Computed properties of NbMo2O6 (P42/mnm)

The starting structure is a calculated one from the Alexandria database (agm005648605).

r2SCAN: meta-GGA DFT (VASP), gave the structure
PBEsol: plane-wave DFT (VASP), relaxed for itself

Computing times, on virtual CPUs of a shared AMD EPYC server
Method | k-points | One run
r2SCAN (VASP) | 6×6×4 | not given
r2SCAN (GPAW) | 6×6×4 | 8.2 min on 8 CPUs
PBEsol (VASP) | 6×6×4 | not given
OFR2 (VASP) | 6×6×4 | not given
PBEsol+DMFT (w2dynamics) | 8×8×4 | not given
One run is the wall time to compute the 18-atom cell from scratch, at fixed geometry with those k-points, plus any analysis of its bands, orbitals and charges, which differs between methods. DMFT's k-points and times are for primitive cells, which can have fewer atoms, and one run covers its bands and all the iterations of its loop.

A machine-learned potential finds that this structure, once disturbed, distorts and gains at least 13 meV per atom. The density of states is a broadened average over interpolated bands, and can be 20% or more from the value at the Fermi level itself. The k-mesh alone can make changes of about 3% in the density of states, so its trend here is hardly resolved.

The crystal is tetragonal (P42/mnm). Its primitive cell in extended XYZ format, in Å:
18
Lattice="0 0 4.9023 -4.9023 0 0 0 -8.5386 0" pbc="T T T"
O -1.371 0 1.371
O -3.532 0 3.532
O -3.822 -4.269 1.081
O -1.081 -4.269 3.822
O -1.458 -2.832 1.458
O -3.444 -5.707 3.444
O -3.909 -7.101 0.993
O -0.993 -1.437 3.909
O -3.444 -2.832 3.444
O -1.458 -5.707 1.458
O -0.993 -7.101 3.909
O -3.909 -1.437 0.993
Nb 0 0 0
Nb -2.451 -4.269 2.451
Mo 0 -3.02 0
Mo 0 -5.518 0
Mo -2.451 -7.29 2.451
Mo -2.451 -1.249 2.451

Property | r2SCAN | PBEsol
Formation energy (eV/atom) | −2.330 | −2.220
Volume per atom (Å³) | 11.40 | 11.19
Density of states within 0.4 eV of E_F (states/eV per atom) | 0.34 | 0.40

It has no band gap in r2SCAN, and the states at the Fermi level are mainly Mo d. The machine-learned potential MACE-MPA-0 has no result, as it relaxes the parent to another structure. Dynamical mean-field theory (PBEsol+DMFT in w2dynamics; U = 3.7 eV and J = 0.53 eV on Mo d; U = 3.1 eV and J = 0.48 eV on Nb d; a static U of 8 eV on O p) describes the paramagnet at 600 K. Such results depend on U and J, and some true Mott insulators stay metals. The paramagnet is a Fermi liquid. It has a mass enhancement of 1.5 and no large unscreened d moment.